Relaxed structures: Zr3Se4Te2

The amount of S in a sheet of Zr3Se4Te2 was varied, by putting it in place of one Te atom in cells of 45, 27 and 18 atoms. In each cell the atoms and the in-plane lattice relaxed.

A sheet of Zr3Se4Te2, relaxed in HSE06:
9
Lattice="-10.1968 0.0058 0 0.7308 -3.7964 0 0 0 16.7601" pbc="T T F"
Te -7.288 -3.371 6.51
Se -0.762 -2.115 6.887
Se -4.316 -0.831 6.87
Zr -2.937 -2.534 8.391
Zr -6.529 -1.257 8.369
Zr 0 0 8.38
Se -5.15 -2.96 9.89
Se -8.704 -1.675 9.873
Te -2.178 -0.419 10.25

A sheet of Zr3Se4Te2, relaxed in r2SCAN+SOC:
9
Lattice="-10.2547 0.0052 0 0.7347 -3.8168 0 0 0 16.7601" pbc="T T F"
Te -7.331 -3.39 6.504
Se -0.769 -2.127 6.892
Se -4.339 -0.835 6.875
Zr -2.954 -2.548 8.391
Zr -6.566 -1.264 8.369
Zr 0 0 8.38
Se -5.181 -2.976 9.885
Se -8.751 -1.685 9.868
Te -2.189 -0.421 10.256

A sheet of Zr3Se4Te2, relaxed in HISS:
9
Lattice="-10.2206 0.009 0 0.7336 -3.8115 0 0 0 16.7601" pbc="T T F"
Te -7.301 -3.382 6.523
Se -0.766 -2.124 6.907
Se -4.324 -0.832 6.885
Zr -2.945 -2.543 8.399
Zr -6.542 -1.259 8.361
Zr 0 0 8.38
Se -5.163 -2.97 9.875
Se -8.721 -1.679 9.853
Te -2.186 -0.421 10.237

S substituting for Te in a sheet of Zr3Se4Te2, 10% S, relaxed in HSE06:
45
Lattice="-7.9949 -11.3425 0 11.6341 -7.5643 0 0 0 16.7601" pbc="T T F"
Te 5.094 -14.7 6.524
Te -5.839 -10.928 6.516
Te 4.347 -10.931 6.527
Te 3.618 -7.143 6.527
Te 2.912 -3.366 6.524
Se 2.158 -17.196 6.839
Se 7.289 -8.401 6.822
Se -0.741 -2.139 6.839
Se 1.416 -13.446 6.908
Se -2.129 -12.175 6.892
Se 8.061 -12.157 6.876
Se 0.689 -9.671 6.919
Se -2.857 -8.392 6.892
Se -0.037 -5.896 6.908
Se 6.611 -4.626 6.876
Zr 2.909 -15.131 8.387
Zr -0.751 -13.877 8.41
Zr -4.348 -12.598 8.385
Zr 5.854 -12.592 8.384
Zr 2.188 -11.343 8.415
Zr -1.481 -10.089 8.424
Zr 8.724 -10.037 8.384
Zr -5.075 -8.823 8.385
Zr 5.13 -8.816 8.374
Zr 1.46 -7.562 8.415
Zr 11.569 -7.577 8.375
Zr -2.21 -6.3 8.41
Zr 8.014 -6.349 8.384
Zr 4.401 -5.042 8.384
Zr 0.724 -3.777 8.387
S 9.467 -7.981 9.735
Se 4.379 -16.833 9.88
Se -2.961 -14.296 9.911
Se 3.683 -13.025 9.893
Se -3.697 -10.515 9.917
Se 6.53 -10.495 9.9
Se 2.96 -9.234 9.901
Se -4.417 -6.731 9.911
Se 5.807 -6.737 9.9
Se 2.224 -5.445 9.893
Se 1.457 -1.651 9.88
Te 0.744 -15.595 10.261
Te 0.005 -11.777 10.282
Te -0.728 -7.97 10.282
Te -1.459 -4.15 10.261

S substituting for Te in a sheet of Zr3Se4Te2, 10% S, relaxed in PBEsol:
45
Lattice="-7.8696 -11.0908 0 11.4244 -7.377 0 0 0 16.7601" pbc="T T F"
Te 4.976 -14.358 6.495
Te -5.765 -10.686 6.491
Te 4.258 -10.672 6.502
Te 3.547 -6.978 6.502
Te 2.846 -3.289 6.495
Se 2.103 -16.804 6.818
Se -2.121 -11.901 6.841
Se 7.893 -11.865 6.842
Se -2.832 -8.204 6.841
Se 7.148 -8.2 6.804
Se 6.479 -4.52 6.842
Se -0.731 -2.084 6.818
Se 1.388 -13.134 6.866
Se 0.678 -9.445 6.874
Se -0.032 -5.757 6.866
Zr 2.838 -14.783 8.395
Zr -0.753 -13.558 8.38
Zr -4.281 -12.313 8.395
Zr 5.741 -12.298 8.4
Zr 2.134 -11.082 8.415
Zr -1.468 -9.859 8.386
Zr 8.559 -9.794 8.39
Zr -4.991 -8.624 8.395
Zr 5.033 -8.607 8.399
Zr 1.423 -7.386 8.415
Zr 11.355 -7.39 8.398
Zr -2.177 -6.158 8.38
Zr 7.866 -6.196 8.39
Zr 4.32 -4.917 8.4
Zr 0.702 -3.688 8.395
S 9.296 -7.787 9.786
Se 4.292 -16.437 9.918
Se -2.907 -13.963 9.938
Se 3.602 -12.722 9.927
Se -3.628 -10.274 9.941
Se 6.412 -10.253 9.942
Se 2.894 -9.019 9.936
Se -4.328 -6.582 9.938
Se 5.703 -6.567 9.942
Se 2.177 -5.318 9.927
Se 1.439 -1.612 9.918
Te 0.71 -15.212 10.284
Te -0.011 -11.497 10.294
Te -0.724 -7.796 10.294
Te -1.433 -4.08 10.284

S substituting for Te in a sheet of Zr3Se4Te2, 10% S, relaxed in r2SCAN:
45
Lattice="-8.0406 -11.4027 0 11.6989 -7.6032 0 0 0 16.7601" pbc="T T F"
Te 5.12 -14.777 6.518
Te -5.874 -10.986 6.509
Te 4.368 -10.989 6.522
Te 3.635 -7.181 6.522
Te 2.927 -3.384 6.518
Se 2.167 -17.285 6.84
Se 7.333 -8.444 6.823
Se -0.746 -2.152 6.84
Se 1.42 -13.516 6.915
Se -2.139 -12.238 6.9
Se 8.109 -12.221 6.88
Se 0.69 -9.722 6.927
Se -2.871 -8.436 6.9
Se -0.04 -5.929 6.915
Se 6.651 -4.648 6.88
Zr 2.924 -15.211 8.386
Zr -0.757 -13.953 8.413
Zr -4.372 -12.665 8.384
Zr 5.885 -12.656 8.383
Zr 2.197 -11.404 8.419
Zr -1.492 -10.142 8.429
Zr 8.772 -10.087 8.384
Zr -5.103 -8.869 8.384
Zr 5.158 -8.862 8.37
Zr 1.465 -7.602 8.419
Zr 11.634 -7.616 8.374
Zr 8.059 -6.383 8.384
Zr -2.224 -6.331 8.413
Zr 4.425 -5.07 8.383
Zr 0.727 -3.796 8.386
S 9.521 -8.022 9.733
Se 4.404 -16.922 9.873
Se -2.981 -14.372 9.907
Se 3.706 -13.094 9.889
Se -3.722 -10.572 9.913
Se 6.565 -10.549 9.894
Se 2.981 -9.281 9.896
Se -4.445 -6.767 9.907
Se 5.838 -6.774 9.894
Se 2.239 -5.472 9.889
Se 1.466 -1.658 9.873
Te 0.749 -15.678 10.266
Te 0.007 -11.838 10.29
Te -0.73 -8.011 10.29
Te -1.466 -4.17 10.266

S substituting for Te in a sheet of Zr3Se4Te2, 16.7% S, relaxed in HSE06:
27
Lattice="-2.1797 11.3242 0 -8.7084 -7.5481 0 0 0 16.7601" pbc="T T F"
Te -7.266 -3.358 6.535
Te -7.994 0.421 6.535
Te -8.733 4.191 6.529
Se -4.335 -0.834 6.843
Se -1.482 1.704 6.861
Se -5.019 2.939 6.888
Se -2.216 5.445 6.917
Se -5.749 6.732 6.888
Se -2.923 9.192 6.861
Zr -2.905 -2.468 8.407
Zr -6.499 -1.251 8.395
Zr -0.061 -0.012 8.4
Zr -3.614 1.213 8.407
Zr -7.234 2.522 8.39
Zr -0.729 3.772 8.412
Zr -4.39 5.027 8.414
Zr -7.961 6.297 8.39
Zr -1.456 7.551 8.412
S -2.167 -0.417 9.762
Se -7.956 -5.474 9.898
Se -5.104 -2.937 9.915
Se -8.672 -1.669 9.907
Se -5.829 0.832 9.915
Se -9.42 2.13 9.898
Se -6.585 4.604 9.924
Te -2.9 3.32 10.279
Te -3.64 7.165 10.279

S substituting for Te in a sheet of Zr3Se4Te2, 16.7% S, relaxed in PBEsol:
27
Lattice="-2.1349 11.0915 0 -8.5712 -7.401 0 0 0 16.7601" pbc="T T F"
Te -7.153 -3.295 6.513
Te -7.866 0.405 6.513
Te -8.6 4.096 6.51
Se -4.272 -0.822 6.817
Se -1.448 1.666 6.834
Se -2.861 9.007 6.834
Se -4.947 2.868 6.852
Se -2.16 5.335 6.879
Se -5.663 6.592 6.852
Zr -2.857 -2.418 8.396
Zr -6.39 -1.23 8.412
Zr -0.062 -0.012 8.417
Zr -3.55 1.185 8.396
Zr -7.111 2.464 8.404
Zr -0.72 3.694 8.417
Zr -4.316 4.921 8.382
Zr -7.823 6.164 8.404
Zr -1.432 7.394 8.417
S -2.134 -0.411 9.794
Se -7.827 -5.367 9.93
Se -5.012 -2.884 9.944
Se -8.533 -1.643 9.938
Se -5.724 0.817 9.944
Se -9.26 2.078 9.93
Se -6.456 4.509 9.948
Te -2.855 3.259 10.291
Te -3.576 7.005 10.291

S substituting for Te in a sheet of Zr3Se4Te2, 16.7% S, relaxed in r2SCAN:
27
Lattice="-2.1912 11.3841 0 -8.7573 -7.5885 0 0 0 16.7601" pbc="T T F"
Te -7.307 -3.377 6.531
Te -8.039 0.423 6.531
Te -8.781 4.213 6.525
Se -4.358 -0.839 6.846
Se -1.492 1.713 6.863
Se -5.046 2.954 6.894
Se -2.231 5.474 6.922
Se -5.78 6.768 6.894
Se -2.941 9.24 6.863
Zr -2.921 -2.48 8.408
Zr -6.533 -1.257 8.396
Zr -0.063 -0.012 8.399
Zr -3.633 1.219 8.408
Zr -7.274 2.535 8.392
Zr -0.732 3.791 8.411
Zr -4.414 5.053 8.416
Zr -8.004 6.33 8.392
Zr -1.463 7.592 8.411
S -2.177 -0.419 9.762
Se -8.001 -5.504 9.892
Se -5.133 -2.952 9.911
Se -8.719 -1.678 9.901
Se -5.862 0.836 9.911
Se -9.473 2.141 9.892
Se -6.623 4.628 9.922
Te -2.915 3.336 10.283
Te -3.659 7.205 10.283

S substituting for Te in a sheet of Zr3Se4Te2, 25% S, relaxed in HSE06:
18
Lattice="-10.1362 0.0017 0 1.4498 -7.5325 0 0 0 16.7601" pbc="T T F"
Te -6.548 -7.116 6.546
Te -7.237 -3.352 6.546
Se -0.028 -5.838 6.876
Se -3.549 -4.592 6.892
Se -0.742 -2.122 6.874
Se -4.328 -0.83 6.855
Zr -2.162 -6.315 8.42
Zr -5.754 -5.017 8.403
Zr 0.721 -3.769 8.412
Zr -2.901 -2.469 8.417
Zr -6.494 -1.245 8.406
Zr -0.06 -0.011 8.429
S -2.172 -0.42 9.781
Se -4.362 -6.704 9.937
Se -7.934 -5.452 9.913
Se -5.091 -2.928 9.931
Se -8.674 -1.65 9.917
Te -1.451 -4.184 10.286

S substituting for Te in a sheet of Zr3Se4Te2, 25% S, relaxed in PBEsol:
18
Lattice="-9.9695 -0.0027 0 1.4226 -7.3756 0 0 0 16.7601" pbc="T T F"
Te -6.454 -6.978 6.522
Te -7.128 -3.286 6.522
Se -0.017 -5.715 6.849
Se -0.722 -2.078 6.845
Se -4.263 -0.815 6.82
Se -3.507 -4.506 6.854
Zr -2.134 -6.189 8.406
Zr -5.656 -4.909 8.414
Zr 0.695 -3.697 8.424
Zr -2.848 -2.416 8.4
Zr -6.385 -1.226 8.419
Zr -0.062 -0.009 8.444
S -2.141 -0.413 9.805
Se -7.803 -5.341 9.944
Se -8.523 -1.614 9.949
Se -4.284 -6.557 9.965
Se -4.996 -2.871 9.955
Te -1.435 -4.095 10.303

S substituting for Te in a sheet of Zr3Se4Te2, 25% S, relaxed in r2SCAN:
18
Lattice="-10.1915 0.0017 0 1.4577 -7.5732 0 0 0 16.7601" pbc="T T F"
Te -6.583 -7.153 6.541
Te -7.277 -3.37 6.542
Se -0.031 -5.869 6.879
Se -3.566 -4.616 6.898
Se -0.748 -2.134 6.877
Se -4.35 -0.834 6.86
Zr -2.173 -6.35 8.423
Zr -5.785 -5.045 8.404
Zr 0.724 -3.788 8.41
Zr -2.916 -2.483 8.42
Zr -6.528 -1.252 8.406
Zr -0.062 -0.01 8.429
S -2.182 -0.421 9.782
Se -4.388 -6.741 9.934
Se -7.977 -5.482 9.907
Se -5.12 -2.944 9.927
Se -8.721 -1.659 9.91
Te -1.458 -4.207 10.291

S substituting for Te in a sheet of Zr3Se4Te2, 25% S, relaxed in r2SCAN+SOC:
18
Lattice="-10.1904 0.0015 0 1.4573 -7.5716 0 0 0 16.7601" pbc="T T F"
Te -6.583 -7.153 6.54
Te -7.277 -3.369 6.541
Se -0.03 -5.868 6.879
Se -3.566 -4.616 6.897
Se -0.748 -2.134 6.877
Se -4.35 -0.834 6.859
Zr -2.173 -6.348 8.422
Zr -5.785 -5.043 8.405
Zr 0.724 -3.788 8.41
Zr -2.916 -2.482 8.419
Zr -6.527 -1.251 8.407
Zr -0.062 -0.011 8.43
S -2.182 -0.422 9.782
Se -4.387 -6.739 9.934
Se -7.976 -5.481 9.908
Se -5.119 -2.943 9.928
Se -8.72 -1.659 9.911
Te -1.459 -4.206 10.292

S substituting for Te in a sheet of Zr3Se4Te2, 25% S, relaxed in HISS:
18
Lattice="-10.1618 0.0019 0 1.4536 -7.5456 0 0 0 16.7601" pbc="T T F"
Te -6.563 -7.125 6.559
Te -7.251 -3.358 6.556
Se -0.031 -5.849 6.891
Se -3.558 -4.599 6.91
Se -0.749 -2.126 6.892
Se -4.336 -0.831 6.867
Zr -2.169 -6.328 8.423
Zr -5.764 -5.026 8.402
Zr 0.724 -3.776 8.413
Zr -2.91 -2.472 8.423
Zr -6.512 -1.248 8.397
Zr -0.062 -0.011 8.425
S -2.178 -0.419 9.771
Se -4.372 -6.719 9.923
Se -7.954 -5.461 9.897
Se -5.106 -2.929 9.919
Se -8.694 -1.653 9.898
Te -1.453 -4.192 10.274
